Orthorhombic NbIr2Al6 from first principles

This crystal was built from MoRu2Al6 (Fmmm; itself made from RuAl2 by substitution) by replacing Mo by Nb, then replacing Ru by Ir.

How was it computed?
The geometry is from PBEsol (VASP, 500 eV cutoff) under symmetry constraints. Values from the machine-learned potential MACE-MPA-0 and mBEEF (VASP) follow a separate relaxation.

Computing times, on virtual CPUs of a shared AMD EPYC server
Method | k-points | One run
PBEsol (VASP) | 9×9×9 | not given
mBEEF (VASP) | 9×9×9 | not given
MACE-MPA-0 | n/a | 1.1 s on 1 CPU
PBEsol+DMFT (w2dynamics) | 8×8×8 | 16 min on 8 CPUs
One run is the wall time to compute the 9-atom cell from scratch, at fixed geometry with those k-points, plus any analysis of its bands, orbitals and charges, which differs between methods. DMFT's k-points and times are for primitive cells, which can have fewer atoms, and one run covers its bands and all the iterations of its loop.

mBEEF is a meta-GGA that was fitted to molecules, solids and adsorption together. The density of states is a broadened average over interpolated bands, and can be 20% or more from the value at the Fermi level itself.

Where are the atoms?
The crystal is orthorhombic (Fmmm). Its primitive cell in JSON:
{"lattice_angstrom": [[-4.5458, 0.0, 0.0], [2.2729, 4.2196, 0.0], [2.2729, 0.0, -6.8672]], "species": ["Al", "Al", "Al", "Al", "Al", "Al", "Nb", "Ir", "Ir"], "fractional": [[0.5089, 0.6806, 0.3373], [0.8284, 0.3194, 0.3373], [0.1716, 0.6806, 0.6627], [0.4911, 0.3194, 0.6627], [0.8344, 0.6689, 0.0], [0.1656, 0.3311, 0.0], [0.5, 0.0, 0.0], [0.1712, 0.0, 0.3425], [0.8288, 0.0, 0.6575]]}

What does the calculation predict?
Property | Method and value
Formation energy (eV/atom) | PBEsol gives −0.521, MACE-MPA-0 gives −0.533, mBEEF gives −0.608
Volume per atom (Å³) | PBEsol gives 14.64, MACE-MPA-0 gives 14.67, mBEEF gives 14.45
Density of states at E_F (states/eV per atom) | PBEsol gives 0.58, mBEEF gives 0.53

It has no band gap in PBEsol. Dynamical mean-field theory (PBEsol+DMFT in w2dynamics; U = 3 eV and J = 0.48 eV on Nb d) describes the paramagnet at 600 K. Such results depend on U and J. The paramagnet is a Fermi liquid. It has a mass enhancement of 1.2 and no large unscreened d moment.

What is known of its stability?
At 0 K, MACE-MPA-0 finds it unstable against strain.